Relaxed structures: MgZnGe2O6

In MgZnGe2O6, every Ge atom was replaced by Si or Sn. Each began in the structure of MgZnGe2O6, and the atoms and the lattice relaxed within its symmetry.

MgZnSi2O6 (Cm), held on the lattice of MgZnGe2O6, relaxed in PBEsol (VASP):
{"group": "Cm", "cell": {"a": 12.739, "b": 3.038, "c": 5.8, "beta": 101.82}, "sites": [["Mg", "2a", 0.1589, 0.5, 0.3158], ["O", "2a", 0.0288, 0.5, 0.75], ["O", "2a", 0.1476, 0, 0.0762], ["O", "2a", 0.1674, 0, 0.5867], ["O", "2a", 0.3305, 0.5, 0.4082], ["O", "2a", 0.3529, 0.5, 0.9243], ["O", "2a", 0.4725, 0, 0.2495], ["Si", "2a", 0.0961, 0, 0.7964], ["Si", "2a", 0.405, 0.5, 0.2054], ["Zn", "2a", 0.3403, 0, 0.6875]]}
